Computed properties of NiSn2 (I4/mcm)

This crystal was derived from CoSn2 (I4/mcm) by replacing Co by Ni.

The DFT code relaxed the cell in r2SCAN, with the DFT code's soft PAW datasets, plane waves to 500 eV, Gaussian smearing of 0.1 eV. A copy was also relaxed with PBEsol.

Computing times, on virtual CPUs of a shared AMD EPYC server
Method | k-points | One run
r2SCAN | 10×10×10 | 60 s on 1 CPU
PBEsol | 10×10×10 | 43 s on 1 CPU
r2SCAN+rVV10 | 10×10×10 | 41 s on 1 CPU
HSE06 | 8×8×8 | 48 s on 8 CPUs
PBEsol+DMFT (w2dynamics) | 10×10×10 | not given
One run is the wall time to compute the 6-atom cell from scratch, at fixed geometry with those k-points, plus any analysis of its bands, orbitals and charges, which differs between methods. DMFT's k-points and times are for primitive cells, which can have fewer atoms, and one run covers its bands and all the iterations of its loop.

The properties listed below are for a state with no moment on Ni. The plasma energy is the unscreened one, from the bands' slopes on the Fermi surface, which was sampled on a fine grid of its own, and not on the k-mesh. It is not the plasmon's energy, which is shifted by transitions between bands. Among metals that have been measured, Drude fits to optical data mostly come within 10% of such values for simple and noble metals. They are up to about 40% lower for transition metals and their compounds, and lower still for strongly correlated ones. The mean over directions is a root mean square. The product ρλ of resistivity and mean free path follows from the Fermi surface alone, which was sampled on a fine grid of its own, and not on the k-mesh. It assumes one mean free path λ for all electrons, and gives neither ρ nor λ by itself. The smaller it is, the less resistivity a thin film's or wire's surfaces add. As a guide to real films it is rough: among metals that have been measured, fits to resistivity against thickness match it for some, and are larger for most, at times tenfold. The mean over directions is a harmonic one.

{"space_group": "I4/mcm (No. 140)", "abc_angstrom": [6.375, 6.375, 5.544], "angles": [90, 90, 90], "sites": [["Ni", "4a", 0, 0, 0.25], ["Sn", "8h", 0.3326, 0.1674, 0]]}

At 0 K, PBEsol finds an imaginary vibration in a supercell of 48 atoms, which may only come from too few k-points.

Method | Formation energy (eV/atom) | Volume per atom (Å³) | Drude plasma energy (mean over directions), in eV | Resistivity times mean free path, ρλ (mean over directions), in 10⁻¹⁶ Ω m²
r2SCAN | −0.027 | 18.77 | 5.51 | 12.5
PBEsol | −0.198 | 18.47 | 5.66 | 11.8

It has no band gap in r2SCAN, and the states at the Fermi level are mainly Ni d and Sn p. It has none in HSE06 either. Dynamical mean-field theory (PBEsol+DMFT in w2dynamics; U = 8.5 eV and J = 0.93 eV on Ni d) describes the paramagnet at 600 K. Such results depend on U and J. The paramagnet is a Fermi liquid. It has a mass enhancement of 1.1 and no large unscreened d moment.